Relaxed structures: AuAg3In

The amount of Hg in strained AuAg3In was varied, by putting it in place of one Au atom in cells of 35 and 20 atoms. In each cell the atoms and the lattice normal to the strained plane relaxed.

AuAg3In (R3m), under +1.5% of biaxial strain in the (0001) plane, relaxed in PBEsol (VASP):
{"group": "R3m", "cell": {"a": 3.024, "c": 34.393}, "sites": [["Ag", "3a", 0, 0, 0.4028], ["Ag", "3a", 0, 0, 0.5974], ["Ag", "3a", 0, 0, 0.8009], ["Au", "3a", 0, 0, 0.199], ["In", "3a", 0, 0, 0.9999]]}

Hg substituting for Au in AuAg3In (R3m), under +1.5% of biaxial strain in the (0001) plane, 14.3% Hg, relaxed in PBEsol (VASP):
{"group": "R3", "cell": {"a": 8.001, "c": 34.439}, "sites": [["Ag", "3a", 0, 0, 0.169], ["Ag", "3a", 0, 0, 0.771], ["Ag", "3a", 0, 0, 0.9734], ["Ag", "9b", 0.045, 0.8077, 0.6403], ["Ag", "9b", 0.049, 0.8061, 0.4376], ["Ag", "9b", 0.0498, 0.8111, 0.8357], ["Ag", "9b", 0.1401, 0.4248, 0.9736], ["Ag", "9b", 0.1416, 0.4296, 0.7709], ["Ag", "9b", 0.1442, 0.4295, 0.1688], ["Au", "9b", 0.0422, 0.8087, 0.039], ["Au", "9b", 0.1415, 0.4333, 0.3724], ["Hg", "3a", 0, 0, 0.3726], ["In", "3a", 0, 0, 0.5715], ["In", "9b", 0.0477, 0.8099, 0.2382], ["In", "9b", 0.1434, 0.4281, 0.5711]]}

Hg substituting for Au in AuAg3In (R3m), under +1.5% of biaxial strain in the (0001) plane, 25% Hg, relaxed in PBEsol (VASP):
{"group": "R3m", "cell": {"a": 6.048, "c": 34.693}, "sites": [["Ag", "3a", 0, 0, 0.0985], ["Ag", "3a", 0, 0, 0.6993], ["Ag", "3a", 0, 0, 0.9023], ["Ag", "9b", 0.0051, 0.5026, 0.7001], ["Ag", "9b", 0.1673, 0.3346, 0.4307], ["Ag", "9b", 0.1687, 0.3374, 0.2349], ["Au", "9b", 0.1667, 0.3334, 0.6342], ["Hg", "3a", 0, 0, 0.3012], ["In", "3a", 0, 0, 0.4987], ["In", "9b", 0.0005, 0.5003, 0.5001]]}
